Relaxed structures: CaYAgS3

Films of CaYAgS3 with (100) faces were cut to different thicknesses. Each has the bulk's composition, and bare surfaces. Indices refer to the conventional cell of the ordered crystal (P21/m). The in-plane lattice was held at the bulk's, and all atoms relaxed.

CaYAgS3 (P21/m), relaxed in PBEsol:
{"group": "P2_1/m", "cell": {"a": 7.514, "b": 3.884, "c": 9.044, "beta": 103.54}, "sites": [["Ag", "2e", 0.1013, 0.75, 0.0884], ["Ca", "2e", 0.2288, 0.75, 0.7736], ["S", "2e", 0.0626, 0.75, 0.3518], ["S", "2e", 0.285, 0.25, 0.0252], ["S", "2e", 0.4287, 0.25, 0.6483], ["Y", "2e", 0.3122, 0.25, 0.3394]]}

The (100) surface of CaYAgS3 (P21/m), 7.3 Å film, relaxed in HSE06:
12
Lattice="3.9403 0 0 0 9.5479 0 0 0 19.2628" pbc="T T F"
S 2.955 2.753 6.443
S 2.955 7.568 7.271
Ca 0.985 1.288 7.541
Y 2.955 4.949 7.759
Ag 0.985 7.287 8.735
S 0.985 4.677 9.47
S 2.955 1.158 9.792
Ag 2.955 8.095 10.528
Y 0.985 0.885 11.504
Ca 2.955 4.546 11.721
S 0.985 7.815 11.992
S 0.985 3.082 12.82

The (100) surface of CaYAgS3 (P21/m), 7.3 Å film, relaxed in PBEsol:
12
Lattice="3.8843 0 0 0 9.0441 0 0 0 19.2628" pbc="T T F"
S 2.913 2.408 6.443
S 2.913 7.287 7.324
Ca 0.971 0.843 7.491
Y 2.913 4.572 7.755
Ag 0.971 6.816 8.781
S 0.971 4.363 9.471
S 2.913 1.163 9.792
Ag 2.913 7.754 10.482
Y 0.971 0.955 11.508
Ca 2.913 4.684 11.772
S 0.971 7.284 11.939
S 0.971 3.119 12.82

The (100) surface of CaYAgS3 (P21/m), 7.3 Å film, relaxed in r2SCAN:
12
Lattice="3.9377 0 0 0 9.5152 0 0 0 19.2628" pbc="T T F"
S 2.953 2.688 6.489
S 2.953 7.59 7.247
Ca 0.984 1.123 7.503
Y 2.953 4.924 7.755
Ag 0.984 7.288 8.736
S 0.984 4.714 9.478
S 2.953 1.101 9.784
Ag 2.953 8.042 10.527
Y 0.984 0.891 11.508
Ca 2.953 4.692 11.76
S 0.984 7.74 12.016
S 0.984 3.126 12.773

The (100) surface of CaYAgS3 (P21/m), 14.6 Å film, relaxed in HSE06:
24
Lattice="3.9403 0 0 0 9.5479 0 0 0 26.5685" pbc="T T F"
S 2.955 2.753 6.527
S 2.955 7.602 7.368
Ca 0.985 1.48 7.845
Y 2.955 4.94 7.804
Ag 0.985 7.172 8.736
S 0.985 4.635 9.508
S 2.955 1.272 10.024
Ag 2.955 8.33 10.307
Ca 2.955 5.408 11.798
S 0.985 7.585 11.825
Y 0.985 0.895 11.861
S 0.985 3.472 12.813
S 2.955 0.506 13.755
Y 2.955 3.083 14.707
S 2.955 5.941 14.743
Ca 0.985 8.118 14.771
Ag 0.985 5.196 16.261
S 0.985 2.706 16.545
S 2.955 8.891 17.06
Ag 2.955 6.354 17.832
Ca 2.955 2.499 18.724
Y 0.985 8.586 18.765
S 0.985 5.924 19.201
S 0.985 1.225 20.042

The (100) surface of CaYAgS3 (P21/m), 14.6 Å film, relaxed in PBEsol:
24
Lattice="3.8843 0 0 0 9.0441 0 0 0 26.5685" pbc="T T F"
S 2.913 2.384 6.505
S 2.913 7.296 7.416
Ca 0.971 0.956 7.747
Y 2.913 4.538 7.792
Ag 0.971 6.723 8.788
S 0.971 4.29 9.508
S 2.913 1.257 9.982
Ag 2.913 7.862 10.345
Ca 2.913 5.023 11.729
Y 0.971 0.856 11.806
S 0.971 7.123 11.815
S 0.971 3.332 12.861
S 2.913 0.436 13.707
Y 2.913 2.912 14.763
S 2.913 5.69 14.754
Ca 0.971 7.789 14.84
Ag 0.971 4.95 16.223
S 0.971 2.511 16.587
S 2.913 8.522 17.06
Ag 2.913 6.089 17.781
Ca 2.913 2.812 18.821
Y 0.971 8.274 18.776
S 0.971 5.516 19.153
S 0.971 1.384 20.063

The (100) surface of CaYAgS3 (P21/m), 14.6 Å film, relaxed in r2SCAN:
24
Lattice="3.9377 0 0 0 9.5152 0 0 0 26.5685" pbc="T T F"
S 2.953 2.715 6.551
S 2.953 7.622 7.312
Ca 0.984 1.323 7.78
Y 2.953 4.929 7.801
Ag 0.984 7.221 8.708
S 0.984 4.688 9.519
S 2.953 1.24 9.992
Ag 2.953 8.262 10.335
Y 0.984 0.892 11.845
Ca 2.953 5.374 11.797
S 0.984 7.551 11.85
S 0.984 3.461 12.811
S 2.953 0.504 13.757
Y 2.953 3.072 14.724
S 2.953 5.928 14.719
Ca 0.984 8.106 14.771
Ag 0.984 5.218 16.234
S 0.984 2.725 16.577
S 2.953 8.792 17.05
Ag 2.953 6.259 17.86
Ca 2.953 2.641 18.788
Y 0.984 8.551 18.768
S 0.984 5.858 19.256
S 0.984 1.249 20.018

The (100) surface of CaYAgS3 (P21/m), 21.9 Å film, relaxed in HSE06:
36
Lattice="3.9403 0 0 0 9.5479 0 0 0 33.8741" pbc="T T F"
S 2.955 2.795 6.622
S 2.955 7.642 7.462
Ca 0.985 1.518 7.936
Y 2.955 4.983 7.898
Ag 0.985 7.215 8.838
S 0.985 4.677 9.604
S 2.955 1.318 10.12
Ag 2.955 8.374 10.403
Y 0.985 0.922 11.948
Ca 2.955 5.455 11.878
S 0.985 7.638 11.918
S 0.985 3.505 12.909
S 2.955 0.546 13.856
Y 2.955 3.089 14.797
S 2.955 6.041 14.781
Ca 0.985 8.262 14.979
Ag 0.985 5.22 16.144
S 0.985 2.784 16.655
S 2.955 8.885 17.219
Ag 2.955 6.45 17.73
Ca 2.955 3.407 18.895
S 0.985 5.628 19.093
Y 0.985 8.58 19.077
S 0.985 1.576 20.018
S 2.955 8.164 20.965
Y 2.955 1.199 21.926
S 2.955 4.032 21.956
Ca 0.985 6.214 21.996
Ag 0.985 3.295 23.471
S 0.985 0.803 23.754
S 2.955 6.992 24.27
Ag 2.955 4.454 25.036
Ca 2.955 0.603 25.938
Y 0.985 6.686 25.976
S 0.985 4.028 26.412
S 0.985 8.875 27.252

The (100) surface of CaYAgS3 (P21/m), 21.9 Å film, relaxed in PBEsol:
36
Lattice="3.8843 0 0 0 9.0441 0 0 0 33.8741" pbc="T T F"
S 2.913 2.391 6.554
S 2.913 7.317 7.465
Ca 0.971 0.982 7.816
Y 2.913 4.558 7.819
Ag 0.971 6.732 8.84
S 0.971 4.291 9.533
S 2.913 1.289 10.061
Ag 2.913 7.892 10.373
Ca 2.913 5.048 11.733
S 0.971 7.131 11.834
Y 0.971 0.839 11.875
S 0.971 3.351 12.893
S 2.913 0.441 13.787
Y 2.913 2.93 14.77
S 2.913 5.764 14.801
Ca 0.971 7.932 15.112
Ag 0.971 4.933 16.168
S 0.971 2.503 16.61
S 2.913 8.551 17.264
Ag 2.913 6.121 17.706
Ca 2.913 3.121 18.762
S 0.971 5.29 19.073
Y 0.971 8.123 19.104
S 0.971 1.569 20.087
S 2.913 7.702 20.981
Y 2.913 1.171 22
S 2.913 3.923 22.04
Ca 0.971 6.006 22.142
Ag 0.971 3.162 23.501
S 0.971 0.72 23.814
S 2.913 6.762 24.341
Ag 2.913 4.322 25.034
Ca 2.913 1.028 26.058
Y 0.971 6.496 26.055
S 0.971 3.736 26.409
S 0.971 8.662 27.32

The (100) surface of CaYAgS3 (P21/m), 21.9 Å film, relaxed in r2SCAN:
36
Lattice="3.9377 0 0 0 9.5152 0 0 0 33.8741" pbc="T T F"
S 2.953 2.772 6.631
S 2.953 7.674 7.397
Ca 0.984 1.39 7.869
Y 2.953 4.986 7.879
Ag 0.984 7.277 8.797
S 0.984 4.735 9.597
S 2.953 1.293 10.08
Ag 2.953 8.313 10.423
Y 0.984 0.925 11.925
Ca 2.953 5.431 11.865
S 0.984 7.607 11.937
S 0.984 3.506 12.89
S 2.953 0.55 13.847
Y 2.953 3.092 14.793
S 2.953 6.033 14.766
Ca 0.984 8.253 14.978
Ag 0.984 5.225 16.147
S 0.984 2.779 16.656
S 2.953 8.851 17.218
Ag 2.953 6.404 17.727
Ca 2.953 3.377 18.896
S 0.984 5.596 19.108
Y 0.984 8.537 19.081
S 0.984 1.564 20.027
S 2.953 8.124 20.985
Y 2.953 1.189 21.949
S 2.953 4.022 21.937
Ca 0.984 6.199 22.009
Ag 0.984 3.316 23.451
S 0.984 0.821 23.794
S 2.953 6.894 24.277
Ag 2.953 4.353 25.077
Ca 2.953 0.725 26.005
Y 0.984 6.644 25.995
S 0.984 3.955 26.477
S 0.984 8.858 27.243
